Crystal record: BaHfAs2 (P63/mmc)

The starting structure is a calculated one, made by putting other elements into a structure from the Materials Project or the Crystallography Open Database and relaxing it with the learned potential PET-OMat.

The geometry is from r2SCAN (our DFT code, 500 eV cutoff) under symmetry constraints. Values from PBEsol (our DFT code) and the machine-learned potential PET-OMat-S follow a separate relaxation.

Computing times, on virtual CPUs of a shared AMD EPYC server
Method | k-points | One run
r2SCAN (our DFT code) | 11×11×3 | 74 s on 1 CPU
r2SCAN (VASP) | 11×11×3 | not given
PBEsol (our DFT code) | 11×11×3 | 46 s on 1 CPU
rMS-RPBEl (VASP) | 11×11×3 | not given
HSE06 (our DFT code) | 10×10×3 | 57 s on 12 CPUs
PET-OMat-S | n/a | under 1 s on 1 CPU
One run is the wall time to compute the 8-atom cell from scratch, at fixed geometry with those k-points, plus any analysis of its bands, orbitals and charges, which differs between methods.

The density of states is a broadened average over interpolated bands, and can be 20% or more from the value at the Fermi level itself.

The crystal is hexagonal (P63/mmc). Its primitive cell in fractional coordinates:
a, b, c = 4.064, 4.064, 14.766 Å; α, β, γ = 90°, 90°, 120°
As 0.3333 0.6667 0.5988
As 0.6667 0.3333 0.4012
As 0.6667 0.3333 0.0988
As 0.3333 0.6667 0.9012
Ba 0.3333 0.6667 0.25
Ba 0.6667 0.3333 0.75
Hf 0 0 0
Hf 0 0 0.5

At 0 K, PBEsol finds no imaginary vibration at the zone centre.

Property | Method and value
Formation energy (eV/atom) | r2SCAN gives −1.286, PBEsol gives −1.087, PET-OMat-S gives −1.035
Volume per atom (Å³) | r2SCAN gives 26.40, PBEsol gives 25.34, PET-OMat-S gives 26.81
Bulk modulus (GPa) | PBEsol gives 70, PET-OMat-S gives 64
Density of states at E_F (states/eV per atom) | r2SCAN gives 0.14, PBEsol gives 0.20
Shear modulus (GPa) | PBEsol gives 39, PET-OMat-S gives 37
Debye temperature from elasticity (K) | PBEsol gives 255, PET-OMat-S gives 249
Highest phonon at Γ (cm⁻¹) | PBEsol gives 199, PET-OMat-S gives 190

It has no band gap in r2SCAN, and the states at the Fermi level are mainly As p and Hf d. It has none in HSE06 either.